Relaxed structures: CaAlSiO4F

In CaAlSiO4F, one Si atom in 4 was replaced by In, Sb or Bi. All runs used one cell of 32 atoms, in which the atoms and the lattice relaxed.

CaAlSiO4F (C2/c), relaxed in r2SCAN+rVV10:
{"group": "C2/c", "cell": {"a": 6.419, "b": 8.492, "c": 6.887, "beta": 114.65}, "sites": [["Al", "4a", 0, 0, 0], ["Ca", "4e", 0, 0.3361, 0.25], ["F", "4e", 0, 0.0682, 0.25], ["O", "8f", 0.0993, 0.2051, 0.6113], ["O", "8f", 0.1956, 0.4341, 0.9096], ["Si", "4e", 0, 0.3143, 0.75]]}

In substituting for Si in CaAlSiO4F (C2/c), 1 in 4, spin-polarized, relaxed in HSE06:
32
Lattice="6.5955 0 -0.143 -0.2003 -4.3317 -6.3736 -0.2003 4.3317 -6.3736" pbc="T T T"
Al 6.111 0.031 -12.799
F 5.389 -0.542 -11.2
O 2.956 -0.573 -10.301
Al 4.616 -0.047 -9.643
O -0.174 0.306 -9.047
O 4.909 -1.78 -8.939
Si 3.872 -2.685 -8.056
F 3.872 0.582 -8.056
Ca 3.872 2.977 -8.056
Ca 0.574 -1.598 -7.985
In 0.574 1.878 -7.985
O 2.835 -1.78 -7.174
O 4.676 -3.681 -7.062
O 1.322 0.306 -6.923
O 5.812 2.672 -6.95
Al 3.127 -0.047 -6.469
O 4.788 -0.573 -5.812
O 3.261 1.762 -5.777
O 1.44 3.752 -5.796
O 0.091 -2.553 -5.642
Ca 2.398 -2.874 -4.863
Si 5.66 -1.613 -4.89
F 2.355 -0.542 -4.913
Ca 5.546 1.457 -4.876
Si 2.284 2.719 -4.849
O 4.683 -2.569 -3.962
O 1.258 1.778 -3.954
O -0.092 -0.58 -3.8
Al 1.633 0.031 -3.313
O 2.132 -1.66 -2.79
O 3.268 0.651 -2.677
F 0.774 0.463 -1.611

In substituting for Si in CaAlSiO4F (C2/c), 1 in 4, spin-polarized, relaxed in PBEsol:
32
Lattice="6.5865 0 -0.0916 -0.2502 -4.3183 -6.4026 -0.2502 4.3183 -6.4026" pbc="T T T"
Al 6.024 0.026 -12.832
F 5.213 -0.553 -11.276
O 2.817 -0.536 -10.278
Al 4.511 -0.025 -9.685
O -0.342 0.279 -9.133
O 4.821 -1.787 -8.986
Si 3.804 -2.684 -8.06
F 3.804 0.597 -8.06
Ca 3.804 2.934 -8.06
Ca 0.511 -1.529 -8.015
In 0.511 1.734 -8.015
O 4.625 -3.689 -7.074
O 2.786 -1.787 -7.135
O 5.763 2.648 -6.957
O 1.363 0.279 -6.896
Al 3.097 -0.025 -6.436
O 4.791 -0.536 -5.843
O 1.4 3.748 -5.811
O 0.057 -2.545 -5.683
O 3.267 1.787 -5.744
Ca 2.331 -2.854 -4.869
Si 5.616 -1.594 -4.881
F 2.394 -0.553 -4.845
Ca 5.527 1.464 -4.85
Si 2.242 2.725 -4.837
O 4.591 -2.531 -3.975
O 1.215 1.773 -3.944
O -0.129 -0.57 -3.816
Al 1.583 0.026 -3.289
O 2.095 -1.67 -2.762
O 3.233 0.63 -2.645
F 0.761 0.499 -1.612

In substituting for Si in CaAlSiO4F (C2/c), 1 in 4, spin-polarized, relaxed in r2SCAN:
32
Lattice="6.5826 0 -0.1178 -0.224 -4.331 -6.3621 -0.224 4.331 -6.3621" pbc="T T T"
Al 6.053 0.03 -12.759
F 5.322 -0.545 -11.171
O 2.895 -0.571 -10.252
Al 4.564 -0.045 -9.611
O -0.236 0.315 -9.054
O 4.87 -1.781 -8.907
Si 3.834 -2.69 -8.026
Ca 0.543 -1.58 -7.967
F 3.834 0.587 -8.026
In 0.543 1.855 -7.967
Ca 3.834 2.971 -8.026
O 2.798 -1.781 -7.145
O 4.634 -3.682 -7.021
O 1.322 0.315 -6.881
O 5.768 2.666 -6.909
Al 3.104 -0.045 -6.442
O 4.773 -0.571 -5.801
O 1.42 3.748 -5.789
O 3.246 1.765 -5.744
O 0.079 -2.553 -5.64
Ca 2.378 -2.874 -4.859
Si 5.635 -1.61 -4.865
F 2.346 -0.545 -4.882
Ca 5.515 1.457 -4.831
Si 2.257 2.721 -4.826
O 4.647 -2.566 -3.946
O 1.231 1.778 -3.933
O -0.111 -0.583 -3.783
Al 1.615 0.03 -3.294
O 2.124 -1.665 -2.781
O 3.259 0.649 -2.669
F 0.767 0.469 -1.605

In substituting for Si in CaAlSiO4F (C2/c), 1 in 4, spin-polarized, relaxed in r2SCAN+rVV10:
32
Lattice="6.5531 0 -0.1073 -0.2327 -4.3251 -6.3348 -0.2327 4.3251 -6.3348" pbc="T T T"
Al 6.01 0.03 -12.695
F 5.286 -0.547 -11.112
O 2.861 -0.574 -10.19
Al 4.531 -0.042 -9.561
O -0.232 0.314 -9.028
O 4.845 -1.776 -8.859
Si 3.805 -2.683 -7.986
F 3.805 0.592 -7.986
Ca 3.805 2.972 -7.986
Ca 0.528 -1.574 -7.932
In 0.528 1.854 -7.932
O 2.765 -1.776 -7.112
O 4.595 -3.673 -6.971
O 5.725 2.662 -6.867
O 1.288 0.314 -6.836
Al 3.078 -0.042 -6.41
O 4.749 -0.574 -5.781
O 1.415 3.739 -5.777
O 3.229 1.759 -5.714
O 0.081 -2.551 -5.615
F 2.324 -0.547 -4.859
Ca 2.366 -2.874 -4.84
Si 5.603 -1.609 -4.835
Ca 5.476 1.451 -4.796
Si 2.239 2.716 -4.801
O 4.614 -2.566 -3.923
O 1.208 1.774 -3.914
O -0.126 -0.586 -3.752
Al 1.6 0.03 -3.276
O 2.118 -1.663 -2.769
O 3.248 0.652 -2.666
F 0.761 0.471 -1.597

Sb substituting for Si in CaAlSiO4F (C2/c), 1 in 4, spin-polarized, relaxed in HSE06:
32
Lattice="6.6293 0 -0.1325 -0.212 -4.2848 -6.4254 -0.212 4.2848 -6.4254" pbc="T T T"
Al 6.133 0.02 -12.893
F 5.377 -0.524 -11.301
O 2.937 -0.527 -10.372
Al 4.607 -0.004 -9.734
O 6.309 0.359 -9.161
O 4.892 -1.775 -9.031
Si 3.878 -2.674 -8.115
F 3.878 0.586 -8.115
Ca 3.878 2.907 -8.115
Ca 0.564 -1.525 -8.048
Sb 0.564 1.736 -8.048
O 4.714 -3.689 -7.154
O 2.865 -1.775 -7.198
O 1.448 0.359 -7.068
O 5.84 2.536 -6.939
Al 3.149 -0.004 -6.495
O 4.82 -0.527 -5.857
O 3.305 1.78 -5.775
O 1.426 3.721 -5.818
O 0.066 -2.511 -5.715
Ca 2.427 -2.834 -4.987
Si 5.678 -1.579 -4.938
F 2.379 -0.524 -4.928
Si 2.291 2.706 -4.866
Ca 5.542 1.45 -4.816
O 4.664 -2.505 -4.029
O 1.273 1.774 -3.956
O -0.087 -0.564 -3.854
Al 1.624 0.02 -3.336
O 2.129 -1.749 -2.865
O 3.255 0.596 -2.649
F 0.776 0.456 -1.623

Sb substituting for Si in CaAlSiO4F (C2/c), 1 in 4, spin-polarized, relaxed in PBEsol:
32
Lattice="6.6123 0 -0.1196 -0.2236 -4.2915 -6.4104 -0.2236 4.2915 -6.4104" pbc="T T T"
Al 6.097 0.023 -12.856
F 5.336 -0.541 -11.271
O 2.894 -0.523 -10.323
Al 4.576 -0.003 -9.704
O 4.881 -1.773 -9.002
O -0.314 0.343 -9.044
Si 3.853 -2.672 -8.088
F 3.853 0.604 -8.088
Ca 3.853 2.926 -8.088
Ca 0.547 -1.518 -8.028
Sb 0.547 1.735 -8.028
O 2.826 -1.773 -7.174
O 4.677 -3.693 -7.109
O 1.408 0.343 -7.012
O 5.793 2.547 -6.914
Al 3.131 -0.003 -6.472
O 4.813 -0.523 -5.853
O 3.304 1.777 -5.753
O 1.425 3.726 -5.826
O 0.078 -2.517 -5.703
Ca 2.41 -2.846 -4.971
Si 5.656 -1.585 -4.916
F 2.37 -0.541 -4.905
Ca 5.52 1.445 -4.794
Si 2.274 2.707 -4.85
O 4.626 -2.514 -4.013
O 1.239 1.775 -3.943
O -0.107 -0.565 -3.819
Al 1.61 0.023 -3.319
O 2.137 -1.744 -2.851
O 3.253 0.598 -2.656
F 0.771 0.468 -1.618

Sb substituting for Si in CaAlSiO4F (C2/c), 1 in 4, spin-polarized, relaxed in r2SCAN:
32
Lattice="6.6077 0 -0.113 -0.2298 -4.2896 -6.4094 -0.2298 4.2896 -6.4094" pbc="T T T"
Al 6.078 0.021 -12.843
F 5.324 -0.527 -11.258
O 2.889 -0.532 -10.321
Al 4.564 -0.003 -9.695
O 6.276 0.356 -9.141
O 4.861 -1.773 -8.99
Si 3.843 -2.676 -8.082
F 3.843 0.591 -8.082
Ca 3.843 2.913 -8.082
Ca 0.539 -1.525 -8.026
Sb 0.539 1.735 -8.026
O 2.824 -1.773 -7.175
O 4.669 -3.688 -7.107
O 1.409 0.356 -7.023
O 5.79 2.54 -6.898
Al 3.121 -0.003 -6.469
O 4.796 -0.532 -5.844
O 1.412 3.724 -5.809
O 0.062 -2.515 -5.702
O 3.284 1.78 -5.75
Ca 2.41 -2.84 -4.974
Si 5.647 -1.58 -4.911
F 2.361 -0.527 -4.907
Ca 5.505 1.449 -4.781
Si 2.267 2.709 -4.845
O 4.631 -2.51 -4.005
O 1.245 1.774 -3.94
O -0.105 -0.566 -3.834
Al 1.607 0.021 -3.321
O 2.125 -1.749 -2.858
O 3.246 0.602 -2.648
F 0.769 0.457 -1.616

Sb substituting for Si in CaAlSiO4F (C2/c), 1 in 4, spin-polarized, relaxed in r2SCAN+rVV10:
32
Lattice="6.5763 0 -0.1007 -0.2404 -4.283 -6.3854 -0.2404 4.283 -6.3854" pbc="T T T"
Al 6.027 0.021 -12.785
F 5.278 -0.531 -11.206
O 2.849 -0.536 -10.262
Al 4.526 -0.001 -9.649
O -0.333 0.36 -9.014
O 4.833 -1.766 -8.943
Si 3.81 -2.669 -8.045
Ca 0.522 -1.517 -7.994
F 3.81 0.595 -8.045
Sb 0.522 1.735 -7.994
Ca 3.81 2.913 -8.045
O 4.624 -3.678 -7.057
O 2.787 -1.766 -7.146
O 1.377 0.36 -6.975
O 5.742 2.535 -6.858
Al 3.093 -0.001 -6.44
O 4.771 -0.536 -5.827
O 1.403 3.715 -5.796
O 0.062 -2.513 -5.682
O 3.265 1.774 -5.721
Ca 2.392 -2.841 -4.955
Si 5.613 -1.58 -4.884
F 2.342 -0.531 -4.883
Si 2.247 2.703 -4.82
Ca 5.468 1.442 -4.749
O 4.595 -2.509 -3.983
O 1.221 1.77 -3.921
O -0.12 -0.568 -3.807
Al 1.592 0.021 -3.304
O 2.118 -1.748 -2.846
O 3.236 0.604 -2.647
F 0.762 0.459 -1.609

Bi substituting for Si in CaAlSiO4F (C2/c), 1 in 4, spin-polarized, relaxed in HSE06:
32
Lattice="6.6602 0 -0.1401 -0.2061 -4.3153 -6.4491 -0.2061 4.3153 -6.4491" pbc="T T T"
Al 6.16 0.041 -12.934
F 5.36 -0.519 -11.371
O 2.944 -0.518 -10.425
Al 4.626 -0.017 -9.784
O 6.342 0.259 -9.257
O 4.896 -1.798 -9.093
Si 3.905 -2.687 -8.149
Ca 0.575 -1.566 -8.079
F 3.905 0.594 -8.149
Bi 0.575 1.733 -8.079
Ca 3.905 2.953 -8.149
O 4.759 -3.695 -7.204
O 2.914 -1.798 -7.205
O 1.468 0.259 -7.041
O 5.83 2.613 -6.955
Al 3.184 -0.017 -6.514
O 4.866 -0.518 -5.873
O 3.308 1.803 -5.809
O 1.418 3.74 -5.842
O 0.07 -2.53 -5.725
Ca 2.443 -2.843 -5.009
Si 5.718 -1.583 -4.956
F 2.45 -0.519 -4.926
Si 2.298 2.732 -4.892
Ca 5.573 1.472 -4.84
O 4.708 -2.513 -4.04
O 1.286 1.786 -3.984
O -0.062 -0.575 -3.867
Al 1.65 0.041 -3.364
O 2.187 -1.702 -2.894
O 3.257 0.62 -2.645
F 0.781 0.439 -1.63

Bi substituting for Si in CaAlSiO4F (C2/c), 1 in 4, spin-polarized, relaxed in PBEsol:
32
Lattice="6.6402 0 -0.1269 -0.2179 -4.3198 -6.4353 -0.2179 4.3198 -6.4353" pbc="T T T"
Al 6.121 0.042 -12.899
F 5.317 -0.537 -11.341
O 2.899 -0.514 -10.376
Al 4.591 -0.013 -9.754
O 6.329 0.247 -9.263
O 4.886 -1.793 -9.063
Si 3.878 -2.683 -8.123
Ca 0.558 -1.558 -8.06
F 3.878 0.612 -8.123
Bi 0.558 1.735 -8.06
Ca 3.878 2.97 -8.123
O 4.717 -3.697 -7.157
O 2.87 -1.793 -7.184
O 1.426 0.247 -6.984
O 5.777 2.619 -6.926
Al 3.164 -0.013 -6.493
O 4.856 -0.514 -5.871
O 1.417 3.743 -5.852
O 3.305 1.797 -5.786
O 0.083 -2.535 -5.715
Ca 2.427 -2.853 -4.995
Si 5.693 -1.589 -4.936
F 2.439 -0.537 -4.906
Si 2.28 2.731 -4.875
Ca 5.546 1.466 -4.817
O 4.668 -2.523 -4.026
O 1.25 1.785 -3.97
O -0.084 -0.577 -3.833
Al 1.634 0.042 -3.348
O 2.196 -1.701 -2.886
O 3.256 0.622 -2.654
F 0.776 0.451 -1.625

Bi substituting for Si in CaAlSiO4F (C2/c), 1 in 4, spin-polarized, relaxed in r2SCAN:
32
Lattice="6.6348 0 -0.1187 -0.2257 -4.3211 -6.4332 -0.2257 4.3211 -6.4332" pbc="T T T"
Al 6.098 0.042 -12.883
F 5.298 -0.524 -11.328
O 2.889 -0.525 -10.371
Al 4.577 -0.016 -9.744
O 6.305 0.254 -9.244
O 4.863 -1.794 -9.049
Si 3.865 -2.688 -8.116
Ca 0.547 -1.566 -8.056
F 3.865 0.601 -8.116
Bi 0.547 1.731 -8.056
Ca 3.865 2.962 -8.116
O 4.707 -3.692 -7.153
O 2.867 -1.794 -7.183
O 1.424 0.254 -6.987
O 5.772 2.622 -6.912
Al 3.153 -0.016 -6.488
O 4.84 -0.525 -5.861
O 3.285 1.801 -5.781
O 1.403 3.741 -5.835
O 0.066 -2.536 -5.711
Ca 2.424 -2.85 -4.994
Si 5.683 -1.586 -4.928
F 2.431 -0.524 -4.904
Si 2.272 2.735 -4.87
Ca 5.531 1.471 -4.804
O 4.67 -2.52 -4.017
O 1.254 1.785 -3.968
O -0.083 -0.58 -3.844
Al 1.631 0.042 -3.349
O 2.183 -1.699 -2.886
O 3.248 0.629 -2.646
F 0.773 0.439 -1.623

Bi substituting for Si in CaAlSiO4F (C2/c), 1 in 4, spin-polarized, relaxed in r2SCAN+rVV10:
32
Lattice="6.5995 0 -0.1036 -0.2387 -4.3155 -6.4081 -0.2387 4.3155 -6.4081" pbc="T T T"
Al 6.04 0.042 -12.82
F 5.241 -0.529 -11.273
O 2.843 -0.529 -10.307
Al 4.533 -0.014 -9.694
O -0.33 0.258 -9.116
O 4.831 -1.786 -8.997
Si 3.826 -2.68 -8.075
F 3.826 0.606 -8.075
Ca 3.826 2.964 -8.075
Ca 0.527 -1.558 -8.023
Bi 0.527 1.727 -8.023
O 2.822 -1.786 -7.153
O 4.654 -3.682 -7.097
O 1.383 0.258 -6.931
O 5.719 2.621 -6.872
Al 3.119 -0.014 -6.455
O 4.81 -0.529 -5.843
O 1.392 3.733 -5.821
O 0.065 -2.535 -5.691
O 3.262 1.795 -5.749
Ca 2.403 -2.853 -4.972
Si 5.644 -1.587 -4.899
F 2.411 -0.529 -4.876
Ca 5.488 1.463 -4.769
Si 2.248 2.729 -4.843
O 4.629 -2.521 -3.992
O 1.227 1.781 -3.947
O -0.1 -0.583 -3.817
Al 1.613 0.042 -3.33
O 2.172 -1.695 -2.869
O 3.237 0.633 -2.644
F 0.765 0.441 -1.615
